Crystal record: Ba2Ca2Zn2AsPBi2 (Cm)

This crystal was modelled from BaCaCdAsBi (Cmc21) by replacing 50% of the As by P in an ordered pattern, then replacing Cd by Zn.

How was it computed?
The geometry is from r2SCAN (VASP, 520 eV cutoff) under symmetry constraints. Single-point runs followed with the hybrid HSE06 (VASP). Values from PBEsol (VASP) follow a separate relaxation.

Computing times, on virtual CPUs of a shared Intel Xeon server
Method | k-points | One run
r2SCAN (VASP) | 5×3×5 | 4 min on 8 CPUs
PBEsol (VASP) | 5×3×5 | 4 min on 2 CPUs
HSE06 (VASP) | 3×2×3 | 2.6 min on 16 CPUs
One run is the wall time to compute the 10-atom cell from scratch, at fixed geometry with those k-points, plus any analysis of its bands, orbitals and charges, which differs between methods.

Spin-orbit coupling is left out of the properties listed below, though the crystal holds Bi. The formation energy's elemental references include orthorhombic P.

Where are the atoms?
data_Ba2Ca2Zn2AsPBi2
_symmetry_space_group_name_H-M 'Cm'
_symmetry_Int_Tables_number 8
_cell_length_a 18.308
_cell_length_b 4.49
_cell_length_c 7.181
_cell_angle_alpha 90
_cell_angle_beta 90.21
_cell_angle_gamma 90
loop_
_atom_site_label
_atom_site_fract_x
_atom_site_fract_y
_atom_site_fract_z
Ca1 0.9842 0 0.2134
Ca2 0.0169 0 0.717
P1 0.5503 0 0.004
As1 0.4482 0 0.5019
Zn1 0.5825 0 0.3555
Zn2 0.4198 0 0.8735
Ba1 0.8105 0 0.4888
Ba2 0.1884 0 0.9885
Bi1 0.8393 0 0.9736
Bi2 0.16 0 0.4707

What does the calculation predict?
Property | r2SCAN | HSE06 | PBEsol
Band gap (eV) | 0.49 | 0.74 | 0.06
Formation energy (eV/atom) | −1.019 | n/a | −0.862
Volume per atom (Å³) | 29.51 | n/a | 28.46
Harmonic-mean electron mass (m_e) | 0.315 | n/a | n/a

In r2SCAN the gap is indirect; the valence edge is mainly Bi p.

What is known of its stability?
At 0 K, the machine-learned potential MACE-MPA-0+D3(BJ) finds no imaginary vibration in a supercell of 80 atoms.